Relaxed structures: InCoO3

In InCoO3, every In atom was replaced by Al or Ga. Each began in the structure of InCoO3, and the atoms and the lattice relaxed within its symmetry.

GaCoO3 (Pm-3m), held on the lattice of InCoO3, spin-polarized, relaxed in PBEsol (VASP):
{"group": "Pm-3m", "cell": {"a": 3.7}, "sites": [["Co", "1a", 0, 0, 0], ["Ga", "1b", 0.5, 0.5, 0.5], ["O", "3d", 0, 0, 0.5]]}
